Relaxed structures: YNi2B2C

Biaxial strain was applied to YNi2B2C in the (001) plane. Positive strain is tensile. Indices refer to the conventional cell of the ordered crystal (I4/mmm). The atoms and the rest of the lattice relaxed, so that the only stress is the imposed one.

YNi2B2C (I4/mmm), -1% biaxial strain in the (001) plane, relaxed in PBEsol (our DFT code):
{"group": "I4/mmm", "cell": {"a": 3.467, "c": 10.433}, "sites": [["B", "4e", 0, 0, 0.1431], ["C", "2a", 0, 0, 0], ["Ni", "4d", 0, 0.5, 0.25], ["Y", "2b", 0, 0, 0.5]]}

YNi2B2C (I4/mmm), -1% biaxial strain in the (001) plane, relaxed in r2SCAN (our DFT code):
{"group": "I4/mmm", "cell": {"a": 3.483, "c": 10.517}, "sites": [["B", "4e", 0, 0, 0.142], ["C", "2a", 0, 0, 0], ["Ni", "4d", 0, 0.5, 0.25], ["Y", "2b", 0, 0, 0.5]]}

YNi2B2C (I4/mmm), -2% biaxial strain in the (001) plane, relaxed in PBEsol (our DFT code):
{"group": "I4/mmm", "cell": {"a": 3.432, "c": 10.527}, "sites": [["B", "4e", 0, 0, 0.1418], ["C", "2a", 0, 0, 0], ["Ni", "4d", 0, 0.5, 0.25], ["Y", "2b", 0, 0, 0.5]]}

YNi2B2C (I4/mmm), -2% biaxial strain in the (001) plane, relaxed in r2SCAN (our DFT code):
{"group": "I4/mmm", "cell": {"a": 3.448, "c": 10.601}, "sites": [["B", "4e", 0, 0, 0.1408], ["C", "2a", 0, 0, 0], ["Ni", "4d", 0, 0.5, 0.25], ["Y", "2b", 0, 0, 0.5]]}

YNi2B2C (I4/mmm), -3% biaxial strain in the (001) plane, relaxed in PBEsol (our DFT code):
{"group": "I4/mmm", "cell": {"a": 3.397, "c": 10.609}, "sites": [["B", "4e", 0, 0, 0.1408], ["C", "2a", 0, 0, 0], ["Ni", "4d", 0, 0.5, 0.25], ["Y", "2b", 0, 0, 0.5]]}

YNi2B2C (I4/mmm), -3% biaxial strain in the (001) plane, relaxed in PBE (VASP):
{"group": "I4/mmm", "cell": {"a": 3.437, "c": 10.689}, "sites": [["B", "4e", 0, 0, 0.1399], ["C", "2a", 0, 0, 0], ["Ni", "4d", 0, 0.5, 0.25], ["Y", "2b", 0, 0, 0.5]]}

YNi2B2C (I4/mmm), -3% biaxial strain in the (001) plane, relaxed in r2SCAN (our DFT code):
{"group": "I4/mmm", "cell": {"a": 3.413, "c": 10.675}, "sites": [["B", "4e", 0, 0, 0.1399], ["C", "2a", 0, 0, 0], ["Ni", "4d", 0, 0.5, 0.25], ["Y", "2b", 0, 0, 0.5]]}

YNi2B2C (I4/mmm), -3% biaxial strain in the (001) plane, relaxed in LDA (CP2K):
{"group": "I4/mmm", "cell": {"a": 3.364, "c": 10.49}, "sites": [["B", "4e", 0, 0, 0.141], ["C", "2a", 0, 0, 0], ["Ni", "4d", 0, 0.5, 0.25], ["Y", "2b", 0, 0, 0.5]]}

YNi2B2C (I4/mmm), -3% biaxial strain in the (001) plane, other dimensions held, relaxed in PBEsol (our DFT code):
{"group": "I4/mmm", "cell": {"a": 3.397, "c": 10.325}, "sites": [["B", "4e", 0, 0, 0.1431], ["C", "2a", 0, 0, 0], ["Ni", "4d", 0, 0.5, 0.25], ["Y", "2b", 0, 0, 0.5]]}

YNi2B2C (I4/mmm), -3% biaxial strain in the (001) plane, other dimensions held, relaxed in PBE (VASP):
{"group": "I4/mmm", "cell": {"a": 3.437, "c": 10.408}, "sites": [["B", "4e", 0, 0, 0.1423], ["C", "2a", 0, 0, 0], ["Ni", "4d", 0, 0.5, 0.25], ["Y", "2b", 0, 0, 0.5]]}

YNi2B2C (I4/mmm), -3% biaxial strain in the (001) plane, other dimensions held, relaxed in r2SCAN (our DFT code):
{"group": "I4/mmm", "cell": {"a": 3.413, "c": 10.411}, "sites": [["B", "4e", 0, 0, 0.1421], ["C", "2a", 0, 0, 0], ["Ni", "4d", 0, 0.5, 0.25], ["Y", "2b", 0, 0, 0.5]]}
